Relaxed structures: TaMoS3Te

Biaxial strain was applied to TaMoS3Te in the (0001) plane. Positive strain is tensile. Indices refer to the conventional cell of the ordered crystal (P3m1). The atoms and the rest of the lattice relaxed, so that the only stress is the imposed one.

TaMoS3Te (P3m1), spin-polarized, relaxed in r2SCAN+D3(BJ):
{"group": "P3m1", "cell": {"a": 3.32, "c": 12.789}, "sites": [["Mo", "1b", "1/3", "2/3", 0.7416], ["S", "1b", "1/3", "2/3", 0.3888], ["S", "1c", "2/3", "1/3", 0.6237], ["S", "1c", "2/3", "1/3", 0.8596], ["Ta", "1c", "2/3", "1/3", 0.2719], ["Te", "1b", "1/3", "2/3", 0.1144]]}

TaMoS3Te (P3m1), spin-polarized, relaxed in HSE06+D3(BJ):
{"group": "P3m1", "cell": {"a": 3.254, "c": 12.31}, "sites": [["Mo", "1b", "1/3", "2/3", 0.7428], ["S", "1b", "1/3", "2/3", 0.3939], ["S", "1c", "2/3", "1/3", 0.6205], ["S", "1c", "2/3", "1/3", 0.8651], ["Ta", "1c", "2/3", "1/3", 0.2709], ["Te", "1b", "1/3", "2/3", 0.1068]]}

TaMoS3Te (P3m1), -2% biaxial strain in the (0001) plane, spin-polarized, relaxed in r2SCAN+D3(BJ):
{"group": "P3m1", "cell": {"a": 3.254, "c": 12.901}, "sites": [["Mo", "1b", "1/3", "2/3", 0.7412], ["S", "1b", "1/3", "2/3", 0.3913], ["S", "1c", "2/3", "1/3", 0.6228], ["S", "1c", "2/3", "1/3", 0.8596], ["Ta", "1c", "2/3", "1/3", 0.2725], ["Te", "1b", "1/3", "2/3", 0.1126]]}

TaMoS3Te (P3m1), -2% biaxial strain in the (0001) plane, spin-polarized, relaxed in rVV10:
{"group": "P3m1", "cell": {"a": 3.3, "c": 13.079}, "sites": [["Mo", "1b", "1/3", "2/3", 0.741], ["S", "1b", "1/3", "2/3", 0.3938], ["S", "1c", "2/3", "1/3", 0.6224], ["S", "1c", "2/3", "1/3", 0.8595], ["Ta", "1c", "2/3", "1/3", 0.2752], ["Te", "1b", "1/3", "2/3", 0.1081]]}

TaMoS3Te (P3m1), -1% biaxial strain in the (0001) plane, spin-polarized, relaxed in r2SCAN+D3(BJ):
{"group": "P3m1", "cell": {"a": 3.287, "c": 12.838}, "sites": [["Mo", "1b", "1/3", "2/3", 0.7414], ["S", "1b", "1/3", "2/3", 0.39], ["S", "1c", "2/3", "1/3", 0.6232], ["S", "1c", "2/3", "1/3", 0.8597], ["Ta", "1c", "2/3", "1/3", 0.2721], ["Te", "1b", "1/3", "2/3", 0.1135]]}

TaMoS3Te (P3m1), -1% biaxial strain in the (0001) plane, spin-polarized, relaxed in rVV10:
{"group": "P3m1", "cell": {"a": 3.334, "c": 12.945}, "sites": [["Mo", "1b", "1/3", "2/3", 0.7413], ["S", "1b", "1/3", "2/3", 0.3914], ["S", "1c", "2/3", "1/3", 0.6223], ["S", "1c", "2/3", "1/3", 0.8603], ["Ta", "1c", "2/3", "1/3", 0.2729], ["Te", "1b", "1/3", "2/3", 0.1119]]}

TaMoS3Te (P3m1), -1% biaxial strain in the (0001) plane, spin-polarized, relaxed in HSE06+D3(BJ):
{"group": "P3m1", "cell": {"a": 3.22, "c": 12.397}, "sites": [["Mo", "1b", "1/3", "2/3", 0.7427], ["S", "1b", "1/3", "2/3", 0.3956], ["S", "1c", "2/3", "1/3", 0.6204], ["S", "1c", "2/3", "1/3", 0.8649], ["Ta", "1c", "2/3", "1/3", 0.2712], ["Te", "1b", "1/3", "2/3", 0.1052]]}

TaMoS3Te (P3m1), +1% biaxial strain in the (0001) plane, spin-polarized, relaxed in r2SCAN+D3(BJ):
{"group": "P3m1", "cell": {"a": 3.353, "c": 12.74}, "sites": [["Mo", "1b", "1/3", "2/3", 0.7418], ["S", "1b", "1/3", "2/3", 0.3877], ["S", "1c", "2/3", "1/3", 0.6242], ["S", "1c", "2/3", "1/3", 0.8595], ["Ta", "1c", "2/3", "1/3", 0.2717], ["Te", "1b", "1/3", "2/3", 0.1151]]}

TaMoS3Te (P3m1), +1% biaxial strain in the (0001) plane, spin-polarized, relaxed in rVV10:
{"group": "P3m1", "cell": {"a": 3.401, "c": 12.822}, "sites": [["Mo", "1b", "1/3", "2/3", 0.7416], ["S", "1b", "1/3", "2/3", 0.3889], ["S", "1c", "2/3", "1/3", 0.623], ["S", "1c", "2/3", "1/3", 0.8603], ["Ta", "1c", "2/3", "1/3", 0.2723], ["Te", "1b", "1/3", "2/3", 0.1138]]}

TaMoS3Te (P3m1), +1% biaxial strain in the (0001) plane, spin-polarized, relaxed in HSE06+D3(BJ):
{"group": "P3m1", "cell": {"a": 3.286, "c": 12.273}, "sites": [["Mo", "1b", "1/3", "2/3", 0.7429], ["S", "1b", "1/3", "2/3", 0.393], ["S", "1c", "2/3", "1/3", 0.6209], ["S", "1c", "2/3", "1/3", 0.8648], ["Ta", "1c", "2/3", "1/3", 0.2709], ["Te", "1b", "1/3", "2/3", 0.1074]]}

TaMoS3Te (P3m1), +2% biaxial strain in the (0001) plane, spin-polarized, relaxed in r2SCAN+D3(BJ):
{"group": "P3m1", "cell": {"a": 3.386, "c": 12.696}, "sites": [["Mo", "1b", "1/3", "2/3", 0.7419], ["S", "1b", "1/3", "2/3", 0.3867], ["S", "1c", "2/3", "1/3", 0.6246], ["S", "1c", "2/3", "1/3", 0.8593], ["Ta", "1c", "2/3", "1/3", 0.2717], ["Te", "1b", "1/3", "2/3", 0.1157]]}

TaMoS3Te (P3m1), +2% biaxial strain in the (0001) plane, spin-polarized, relaxed in rVV10:
{"group": "P3m1", "cell": {"a": 3.435, "c": 12.767}, "sites": [["Mo", "1b", "1/3", "2/3", 0.7418], ["S", "1b", "1/3", "2/3", 0.388], ["S", "1c", "2/3", "1/3", 0.6234], ["S", "1c", "2/3", "1/3", 0.8603], ["Ta", "1c", "2/3", "1/3", 0.2722], ["Te", "1b", "1/3", "2/3", 0.1143]]}

TaMoS3Te (P3m1), +2% biaxial strain in the (0001) plane, spin-polarized, relaxed in HSE06+D3(BJ):
{"group": "P3m1", "cell": {"a": 3.318, "c": 12.233}, "sites": [["Mo", "1b", "1/3", "2/3", 0.743], ["S", "1b", "1/3", "2/3", 0.392], ["S", "1c", "2/3", "1/3", 0.6214], ["S", "1c", "2/3", "1/3", 0.8647], ["Ta", "1c", "2/3", "1/3", 0.2708], ["Te", "1b", "1/3", "2/3", 0.1082]]}

TaMoS3Te (P3m1), +2% biaxial strain in the (0001) plane, other dimensions held, spin-polarized, relaxed in r2SCAN+D3(BJ):
{"group": "P3m1", "cell": {"a": 3.386, "c": 12.789}, "sites": [["Mo", "1b", "1/3", "2/3", 0.7419], ["S", "1b", "1/3", "2/3", 0.3859], ["S", "1c", "2/3", "1/3", 0.6253], ["S", "1c", "2/3", "1/3", 0.8585], ["Ta", "1c", "2/3", "1/3", 0.2717], ["Te", "1b", "1/3", "2/3", 0.1167]]}

TaMoS3Te (P3m1), +2% biaxial strain in the (0001) plane, other dimensions held, spin-polarized, relaxed in rVV10:
{"group": "P3m1", "cell": {"a": 3.435, "c": 12.882}, "sites": [["Mo", "1b", "1/3", "2/3", 0.7418], ["S", "1b", "1/3", "2/3", 0.387], ["S", "1c", "2/3", "1/3", 0.6243], ["S", "1c", "2/3", "1/3", 0.8593], ["Ta", "1c", "2/3", "1/3", 0.2721], ["Te", "1b", "1/3", "2/3", 0.1155]]}

TaMoS3Te (P3m1), +2% biaxial strain in the (0001) plane, other dimensions held, spin-polarized, relaxed in HSE06+D3(BJ):
{"group": "P3m1", "cell": {"a": 3.318, "c": 12.311}, "sites": [["Mo", "1b", "1/3", "2/3", 0.743], ["S", "1b", "1/3", "2/3", 0.3912], ["S", "1c", "2/3", "1/3", 0.6221], ["S", "1c", "2/3", "1/3", 0.864], ["Ta", "1c", "2/3", "1/3", 0.2707], ["Te", "1b", "1/3", "2/3", 0.109]]}
